Relaxed structures: ZnSnO3

In ZnSnO3, one O atom in 24 (site 2 of 2) was replaced by N or Cl. All runs used one cell of 40 atoms, in which the atoms and the lattice relaxed.

ZnSnO3 (R32), relaxed in PBE (VASP):
{"group": "R32", "cell": {"a": 5.346, "c": 14.423}, "sites": [["O", "9d", 0, 0.7067, 0], ["O", "9e", 0, 0.3091, 0.5], ["Sn", "6c", 0, 0, 0.1037], ["Zn", "6c", 0, 0, 0.3871]]}

N substituting for O (site 2 of 2) in ZnSnO3 (R32), 1 in 24, spin-polarized, relaxed in PBE (VASP):
{"group": "C2", "cell": {"a": 11.43, "b": 10.716, "c": 7.819, "beta": 94.99}, "sites": [["N", "2b", 0, 0.3518, 0.5], ["O", "2a", 0, 0.1458, 0], ["O", "2a", 0, 0.646, 0], ["O", "2b", 0, 0.8449, 0.5], ["O", "4c", 0.0715, 0.4265, 0.1494], ["O", "4c", 0.0731, 0.9257, 0.1466], ["O", "4c", 0.0776, 0.0751, 0.6556], ["O", "4c", 0.0789, 0.5802, 0.6562], ["O", "4c", 0.1734, 0.8271, 0.8458], ["O", "4c", 0.1741, 0.327, 0.8499], ["O", "4c", 0.1756, 0.1779, 0.353], ["O", "4c", 0.1775, 0.675, 0.3535], ["O", "4c", 0.2487, 0.8971, 0.4973], ["O", "4c", 0.2498, 0.5947, 0.0008], ["Sn", "4c", 0.1041, 0.9989, 0.8972], ["Sn", "4c", 0.1041, 0.5002, 0.8963], ["Sn", "4c", 0.1458, 0.2488, 0.6072], ["Sn", "4c", 0.1473, 0.7518, 0.6034], ["Zn", "4c", 0.1111, 0.4993, 0.393], ["Zn", "4c", 0.1117, 0.001, 0.3865], ["Zn", "4c", 0.1365, 0.7493, 0.1136], ["Zn", "4c", 0.1373, 0.2501, 0.1115]]}

Cl substituting for O (site 2 of 2) in ZnSnO3 (R32), 1 in 24, relaxed in PBE (VASP):
{"group": "C2", "cell": {"a": 11.933, "b": 10.913, "c": 7.69, "beta": 95.16}, "sites": [["Cl", "2b", 0, 0.3537, 0.5], ["O", "2a", 0, 0.1474, 0], ["O", "2a", 0, 0.6429, 0], ["O", "2b", 0, 0.8438, 0.5], ["O", "4c", 0.069, 0.9302, 0.1511], ["O", "4c", 0.0734, 0.4264, 0.1473], ["O", "4c", 0.0872, 0.5764, 0.6526], ["O", "4c", 0.0889, 0.0763, 0.6515], ["O", "4c", 0.1648, 0.6791, 0.3426], ["O", "4c", 0.1662, 0.8285, 0.8543], ["O", "4c", 0.1715, 0.3267, 0.8546], ["O", "4c", 0.1826, 0.1778, 0.357], ["O", "4c", 0.2434, 0.892, 0.4994], ["O", "4c", 0.2497, 0.0915, 0.9994], ["Sn", "4c", 0.1039, 0.0028, 0.9013], ["Sn", "4c", 0.1048, 0.5, 0.897], ["Sn", "4c", 0.1398, 0.7502, 0.6104], ["Sn", "4c", 0.1704, 0.2395, 0.6197], ["Zn", "4c", 0.1147, 0.002, 0.3897], ["Zn", "4c", 0.1257, 0.7552, 0.0989], ["Zn", "4c", 0.1361, 0.2498, 0.1109], ["Zn", "4c", 0.1389, 0.5016, 0.373]]}
